Relaxed structures: SrCu2O2

In SrCu2O2, one O atom in 20 was replaced by P, S or Se. All runs used one cell of 50 atoms, in which the atoms and the lattice relaxed.

SrCu2O2 (I41/amd), relaxed in HSE06:
{"group": "I4_1/amd", "origin": 2, "cell": {"a": 5.499, "c": 9.79}, "sites": [["Cu", "8d", 0, 0, 0.5], ["O", "8e", 0, 0.25, 0.1251], ["Sr", "4a", 0, 0.25, 0.875]]}

P substituting for O in SrCu2O2 (I41/amd), 1 in 20, spin-polarized, relaxed in HSE06:
50
Lattice="0 0 -9.9249 2.7205 8.3827 -4.9625 8.1783 -2.7999 -4.9625" pbc="T T T"
Sr 8.085 5.61 -17.371
Cu 9.536 2.786 -16.153
O 8.153 0.085 -14.879
Sr 5.485 5.566 -14.888
O 8.25 5.608 -14.882
Cu 8.173 -1.338 -13.706
Cu 8.156 1.464 -13.664
Cu 2.726 6.921 -13.706
Cu 8.294 4.256 -13.609
O 5.45 0.005 -12.44
O 2.73 2.753 -12.429
Sr 5.449 2.791 -12.433
O 8.169 2.83 -12.429
O 5.449 5.578 -12.44
Cu 4.13 -0.022 -11.166
Cu 6.822 0.069 -11.212
Cu 4.077 5.513 -11.212
Cu 6.769 5.605 -11.166
Cu 1.212 -0.038 -10.646
Cu 9.687 5.621 -10.646
O 8.177 0.204 -9.982
Sr 2.732 2.756 -9.964
Sr 8.167 2.827 -9.964
O 2.722 5.379 -9.982
O 5.449 2.791 -9.929
O 2.877 -0.082 -9.837
O 8.022 5.665 -9.837
Cu 5.583 -1.412 -8.653
Cu 5.454 1.406 -8.701
Cu 5.445 4.177 -8.701
Cu 5.316 6.995 -8.653
O 0 0 -7.629
O 5.48 0.023 -7.468
Sr 8.161 0.202 -7.479
O 2.728 2.651 -7.457
O 8.17 2.932 -7.457
Sr 2.737 5.381 -7.479
O 5.419 5.56 -7.468
Sr 2.814 -0.028 -7.446
Cu 4.091 2.733 -6.213
Cu 1.362 2.797 -6.228
Cu 6.808 2.85 -6.213
Sr 0 0 -5.279
O 2.649 -0.025 -4.958
Sr 5.414 0.017 -4.963
O 5.449 2.791 -4.973
O 2.746 5.498 -4.954
Cu 2.605 1.327 -3.685
Cu 2.742 4.119 -3.739
P 0 0 -2.507

P substituting for O in SrCu2O2 (I41/amd), 1 in 20, spin-polarized, relaxed in PBEsol:
50
Lattice="0 0 -9.8695 2.6758 8.2569 -4.9348 8.0373 -2.7557 -4.9348" pbc="T T T"
Sr 7.974 5.54 -17.278
Cu 9.369 2.762 -16.055
O 8.014 0.094 -14.81
Sr 5.41 5.485 -14.819
O 8.101 5.528 -14.8
Cu 8.03 -1.318 -13.638
Cu 8.016 1.455 -13.599
Cu 2.683 6.819 -13.638
Cu 8.182 4.215 -13.501
O 5.375 0.012 -12.397
Sr 5.357 2.751 -12.372
O 5.338 5.489 -12.397
O 2.674 2.715 -12.346
O 8.039 2.786 -12.346
Cu 6.716 0.066 -11.154
Cu 3.997 5.435 -11.154
Cu 4.068 -0.011 -11.13
Cu 6.645 5.513 -11.13
Cu 1.184 -0.034 -10.565
Cu 9.529 5.535 -10.565
O 8.039 0.174 -9.905
Sr 2.685 2.701 -9.905
O 5.357 2.751 -9.887
Sr 8.028 2.801 -9.905
O 2.674 5.327 -9.905
O 2.855 -0.066 -9.785
O 7.858 5.567 -9.785
Cu 5.361 1.385 -8.656
Cu 5.352 4.116 -8.656
Cu 5.512 -1.407 -8.574
Cu 5.201 6.909 -8.574
O 0 0 -7.571
Sr 2.739 -0.039 -7.408
O 5.39 0.029 -7.418
Sr 8.029 0.209 -7.43
O 2.676 2.593 -7.434
O 8.037 2.909 -7.434
Sr 2.684 5.293 -7.43
O 5.323 5.472 -7.418
Cu 1.344 2.739 -6.185
Cu 4.024 2.689 -6.195
Cu 6.689 2.812 -6.195
Sr 0 0 -5.231
O 2.613 -0.027 -4.931
Sr 5.303 0.016 -4.949
O 5.357 2.751 -4.945
O 2.699 5.407 -4.94
Cu 2.697 4.046 -3.73
Cu 2.531 1.286 -3.632
P 0 0 -2.499

P substituting for O in SrCu2O2 (I41/amd), 1 in 20, spin-polarized, relaxed in r2SCAN:
50
Lattice="0 0 -9.9243 2.7022 8.3179 -4.9621 8.1184 -2.7767 -4.9621" pbc="T T T"
Sr 8.047 5.581 -17.37
Cu 9.465 2.781 -16.15
O 8.098 0.091 -14.877
Sr 5.452 5.525 -14.902
O 8.172 5.568 -14.881
Cu 8.113 -1.333 -13.71
Cu 8.097 1.46 -13.667
Cu 2.708 6.875 -13.71
Cu 8.23 4.229 -13.604
O 5.426 0.008 -12.45
O 5.395 5.534 -12.45
O 2.709 2.731 -12.427
Sr 5.41 2.771 -12.44
O 8.112 2.81 -12.427
Cu 4.118 -0.013 -11.174
Cu 6.783 0.062 -11.216
Cu 4.038 5.479 -11.216
Cu 6.703 5.554 -11.174
Cu 1.184 -0.033 -10.599
Cu 9.636 5.574 -10.599
O 8.122 0.172 -9.975
Sr 2.712 2.721 -9.964
Sr 8.109 2.82 -9.964
O 2.699 5.37 -9.975
O 5.41 2.771 -9.936
O 2.872 -0.061 -9.849
O 7.949 5.602 -9.849
Cu 5.537 -1.401 -8.651
Cu 5.415 1.395 -8.708
Cu 5.406 4.147 -8.708
Cu 5.284 6.943 -8.651
O 0 0 -7.612
O 5.439 0.027 -7.473
Sr 8.108 0.21 -7.476
O 2.705 2.618 -7.464
O 8.115 2.923 -7.464
Sr 2.712 5.331 -7.476
O 5.382 5.515 -7.473
Sr 2.773 -0.039 -7.446
Cu 4.061 2.709 -6.224
Cu 1.356 2.76 -6.226
Cu 6.759 2.833 -6.224
Sr 0 0 -5.247
O 2.649 -0.026 -4.956
Sr 5.368 0.016 -4.978
O 5.41 2.771 -4.983
O 2.723 5.45 -4.953
Cu 2.591 1.312 -3.68
Cu 2.723 4.082 -3.743
P 0 0 -2.476

S substituting for O in SrCu2O2 (I41/amd), 1 in 20, relaxed in HSE06:
50
Lattice="0 0 -9.8815 2.76 8.3273 -4.9408 8.2933 -2.7802 -4.9408" pbc="T T T"
Sr 8.237 5.558 -17.271
Cu 9.648 2.778 -16.062
O 8.304 0.046 -14.846
Sr 5.562 5.522 -14.812
O 8.343 5.557 -14.805
Cu 8.296 -1.378 -13.684
Cu 2.758 6.925 -13.684
Cu 8.28 1.412 -13.613
Cu 8.321 4.169 -13.583
O 5.575 0.015 -12.37
O 2.796 2.773 -12.37
Sr 5.527 2.774 -12.364
O 8.258 2.774 -12.37
O 5.478 5.533 -12.37
Cu 6.956 0.034 -11.155
Cu 4.097 5.513 -11.155
Cu 4.276 -0.008 -11.076
Cu 6.777 5.555 -11.076
Cu 1.567 -0.023 -10.88
Cu 9.486 5.57 -10.88
O 8.313 0.08 -9.918
Sr 2.785 2.767 -9.906
O 5.527 2.774 -9.877
Sr 8.268 2.78 -9.906
O 2.74 5.467 -9.918
O 3.003 -0.039 -9.758
O 8.051 5.586 -9.758
Cu 5.58 -1.384 -8.631
Cu 5.53 1.394 -8.645
Cu 5.524 4.153 -8.645
Cu 5.473 6.931 -8.631
O 0 0 -7.557
Sr 2.817 -0.011 -7.389
O 5.547 0.017 -7.411
Sr 8.276 0.169 -7.432
O 2.777 2.702 -7.41
O 8.276 2.845 -7.41
Sr 2.777 5.378 -7.432
O 5.507 5.53 -7.411
Cu 4.153 2.741 -6.178
Cu 1.405 2.769 -6.18
Cu 6.9 2.806 -6.178
Sr 0 0 -5.184
O 5.527 2.774 -4.951
O 2.749 5.501 -4.964
O 2.71 -0.01 -4.924
Sr 5.491 0.026 -4.931
Cu 2.732 1.378 -3.701
Cu 2.774 4.135 -3.731
S 0 0 -2.392

S substituting for O in SrCu2O2 (I41/amd), 1 in 20, relaxed in PBEsol:
50
Lattice="0 0 -9.8429 2.7026 8.1954 -4.9215 8.1216 -2.7363 -4.9215" pbc="T T T"
Sr 8.083 5.484 -17.213
Cu 9.457 2.744 -16.002
O 8.121 0.038 -14.793
Sr 5.455 5.445 -14.78
O 8.152 5.471 -14.771
Cu 8.121 -1.36 -13.61
Cu 8.109 1.387 -13.564
Cu 8.15 4.096 -13.558
Cu 2.704 6.819 -13.61
O 5.445 0.013 -12.35
O 5.38 5.446 -12.35
O 2.716 2.723 -12.326
Sr 5.412 2.73 -12.337
O 8.108 2.736 -12.326
Cu 4.137 -0.001 -11.078
Cu 6.795 0.029 -11.116
Cu 4.03 5.43 -11.116
Cu 6.687 5.46 -11.078
Cu 1.304 -0.015 -10.572
Cu 9.52 5.474 -10.572
O 8.128 0.06 -9.869
Sr 2.736 2.708 -9.88
O 5.412 2.73 -9.863
Sr 8.088 2.751 -9.88
O 2.696 5.399 -9.869
O 2.925 -0.016 -9.724
O 7.899 5.476 -9.724
Cu 5.461 -1.354 -8.626
Cu 5.416 1.375 -8.621
Cu 5.408 4.084 -8.621
Cu 5.364 6.813 -8.626
O 0 0 -7.481
Sr 2.741 -0.025 -7.37
O 5.437 0.011 -7.393
Sr 8.112 0.167 -7.412
O 2.704 2.644 -7.41
O 8.121 2.815 -7.41
Sr 2.712 5.292 -7.412
O 5.387 5.448 -7.393
Cu 1.367 2.715 -6.159
Cu 4.064 2.692 -6.179
Cu 6.76 2.767 -6.179
Sr 0 0 -5.124
O 2.704 5.421 -4.95
O 2.672 -0.012 -4.928
Sr 5.369 0.014 -4.937
O 5.412 2.73 -4.942
Cu 2.674 1.363 -3.715
Cu 2.716 4.072 -3.721
S 0 0 -2.383

S substituting for O in SrCu2O2 (I41/amd), 1 in 20, relaxed in r2SCAN:
50
Lattice="0 0 -9.9031 2.7257 8.2617 -4.9515 8.1919 -2.7589 -4.9515" pbc="T T T"
Sr 8.147 5.528 -17.309
Cu 9.538 2.765 -16.102
O 8.192 0.041 -14.88
Sr 5.499 5.484 -14.862
O 8.222 5.514 -14.845
Cu 8.191 -1.383 -13.722
Cu 2.727 6.886 -13.722
Cu 8.179 1.395 -13.647
Cu 8.213 4.125 -13.637
O 5.489 0.014 -12.407
O 2.745 2.751 -12.409
Sr 5.459 2.751 -12.407
O 8.173 2.752 -12.409
O 5.429 5.489 -12.407
Cu 6.853 0.029 -11.181
Cu 4.064 5.474 -11.181
Cu 4.183 -0.001 -11.123
Cu 6.735 5.504 -11.123
Cu 1.362 -0.017 -10.69
Cu 9.555 5.52 -10.69
O 8.201 0.061 -9.941
Sr 2.757 2.731 -9.938
O 5.459 2.751 -9.91
Sr 8.16 2.771 -9.938
O 2.716 5.442 -9.941
O 2.949 -0.016 -9.779
O 7.968 5.519 -9.779
Cu 5.501 -1.364 -8.674
Cu 5.462 1.386 -8.671
Cu 5.456 4.117 -8.671
Cu 5.416 6.866 -8.674
O 0 0 -7.553
Sr 8.181 0.174 -7.459
Sr 2.737 5.329 -7.459
Sr 2.771 -0.025 -7.406
O 5.48 0.014 -7.442
O 2.731 2.666 -7.441
O 8.187 2.837 -7.441
O 5.438 5.489 -7.442
Cu 1.38 2.737 -6.199
Cu 4.099 2.713 -6.21
Cu 6.818 2.789 -6.21
Sr 0 0 -5.17
Sr 5.419 0.019 -4.959
O 5.459 2.751 -4.977
O 2.725 5.462 -4.977
O 2.696 -0.011 -4.942
Cu 2.705 1.378 -3.734
Cu 2.739 4.108 -3.744
S 0 0 -2.392

Se substituting for O in SrCu2O2 (I41/amd), 1 in 20, relaxed in HSE06:
50
Lattice="0 0 -9.9018 2.7586 8.3645 -4.9509 8.3102 -2.7996 -4.9509" pbc="T T T"
Sr 8.233 5.581 -17.297
Cu 9.658 2.785 -16.097
O 8.333 0.054 -14.883
Sr 5.581 5.532 -14.837
O 8.375 5.58 -14.83
Cu 8.316 -1.39 -13.745
Cu 2.753 6.955 -13.745
Cu 8.292 1.418 -13.647
Cu 8.344 4.183 -13.613
O 5.599 0.021 -12.4
O 2.814 2.784 -12.405
Sr 5.534 2.782 -12.393
O 8.255 2.781 -12.405
O 5.47 5.544 -12.4
Cu 6.984 0.046 -11.189
Cu 4.084 5.519 -11.189
Cu 4.324 -0.022 -11.084
Cu 6.744 5.587 -11.084
Cu 1.629 -0.042 -10.819
Cu 9.439 5.607 -10.819
O 8.336 0.116 -9.947
Sr 2.789 2.778 -9.94
O 5.534 2.782 -9.897
Sr 8.28 2.787 -9.94
O 2.733 5.449 -9.947
O 3.088 -0.092 -9.737
O 7.981 5.657 -9.737
Cu 5.538 1.401 -8.663
Cu 5.53 4.163 -8.663
Cu 5.611 -1.39 -8.645
Cu 5.458 6.955 -8.645
O 0 0 -7.616
Sr 8.277 0.22 -7.453
Sr 2.791 5.345 -7.453
Sr 2.836 -0.016 -7.395
O 5.567 0.022 -7.427
O 2.783 2.686 -7.426
O 8.286 2.879 -7.426
O 5.502 5.543 -7.427
Cu 4.161 2.738 -6.194
Cu 1.411 2.78 -6.195
Cu 6.908 2.827 -6.194
Sr 0 0 -5.259
O 5.534 2.782 -4.966
O 2.736 5.511 -4.981
O 2.693 -0.015 -4.928
Sr 5.488 0.033 -4.935
Cu 2.724 1.382 -3.711
Cu 2.777 4.147 -3.745
Se 0 0 -2.395

Se substituting for O in SrCu2O2 (I41/amd), 1 in 20, relaxed in PBEsol:
50
Lattice="0 0 -9.8747 2.6983 8.2203 -4.9373 8.1161 -2.7472 -4.9373" pbc="T T T"
Sr 8.055 5.507 -17.274
Cu 9.447 2.758 -16.056
O 8.116 0.042 -14.832
Sr 5.456 5.467 -14.838
O 8.144 5.493 -14.828
Cu 8.117 -1.333 -13.616
Cu 8.099 1.405 -13.62
Cu 8.153 4.116 -13.611
Cu 2.697 6.806 -13.616
O 5.451 0.014 -12.405
O 2.717 2.722 -12.38
Sr 5.407 2.737 -12.394
O 8.098 2.751 -12.38
O 5.363 5.459 -12.405
Cu 6.801 0.036 -11.168
Cu 4.014 5.437 -11.168
Cu 4.154 -0.003 -11.122
Cu 6.66 5.476 -11.122
Cu 1.262 -0.02 -10.427
Cu 9.552 5.493 -10.427
O 8.124 0.088 -9.909
Sr 2.737 2.698 -9.93
O 5.407 2.737 -9.908
Sr 8.078 2.775 -9.93
O 2.69 5.385 -9.909
O 2.969 -0.024 -9.749
O 7.845 5.497 -9.749
Cu 5.473 -1.354 -8.663
Cu 5.413 1.38 -8.665
Cu 5.401 4.093 -8.665
Cu 5.341 6.827 -8.663
O 0 0 -7.512
Sr 2.759 -0.033 -7.399
O 5.444 0.019 -7.431
Sr 8.103 0.223 -7.443
O 2.7 2.622 -7.439
O 8.115 2.851 -7.439
Sr 2.711 5.25 -7.443
O 5.37 5.454 -7.431
Cu 1.368 2.715 -6.181
Cu 4.059 2.685 -6.204
Cu 6.755 2.789 -6.204
Sr 0 0 -5.185
O 2.671 -0.02 -4.953
Sr 5.359 0.006 -4.964
O 5.407 2.737 -4.969
O 2.698 5.431 -4.957
Cu 2.662 1.357 -3.737
Cu 2.716 4.068 -3.745
Se 0 0 -2.392

Se substituting for O in SrCu2O2 (I41/amd), 1 in 20, relaxed in r2SCAN:
50
Lattice="0 0 -9.9369 2.7222 8.2835 -4.9684 8.1864 -2.7679 -4.9684" pbc="T T T"
Sr 8.117 5.55 -17.377
Cu 9.531 2.777 -16.161
O 8.188 0.045 -14.92
Sr 5.499 5.506 -14.925
O 8.212 5.534 -14.909
Cu 8.188 -1.357 -13.729
Cu 8.169 1.413 -13.702
Cu 8.212 4.144 -13.697
Cu 2.721 6.873 -13.729
O 5.494 0.012 -12.465
O 2.746 2.746 -12.465
Sr 5.454 2.758 -12.468
O 8.163 2.769 -12.465
O 5.415 5.504 -12.465
Cu 4.193 -0.002 -11.176
Cu 6.855 0.037 -11.233
Cu 4.053 5.478 -11.233
Cu 6.716 5.518 -11.176
Cu 1.287 -0.021 -10.516
Cu 9.622 5.536 -10.516
O 8.196 0.092 -9.985
Sr 2.76 2.718 -9.991
O 5.454 2.758 -9.958
Sr 8.149 2.798 -9.991
O 2.713 5.423 -9.985
O 2.986 -0.018 -9.811
O 7.922 5.534 -9.811
Cu 5.512 -1.362 -8.718
Cu 5.461 1.391 -8.717
Cu 5.448 4.125 -8.717
Cu 5.397 6.878 -8.718
O 0 0 -7.581
O 5.488 0.02 -7.483
Sr 8.172 0.228 -7.493
O 2.726 2.645 -7.472
O 8.183 2.871 -7.472
Sr 2.737 5.288 -7.493
O 5.421 5.495 -7.483
Sr 2.792 -0.034 -7.44
Cu 1.377 2.739 -6.224
Cu 4.094 2.706 -6.237
Cu 6.815 2.81 -6.237
Sr 0 0 -5.23
O 2.697 -0.018 -4.972
Sr 5.409 0.01 -4.989
O 5.454 2.758 -5.006
O 2.721 5.47 -4.983
Cu 2.696 1.372 -3.76
Cu 2.739 4.103 -3.765
Se 0 0 -2.406
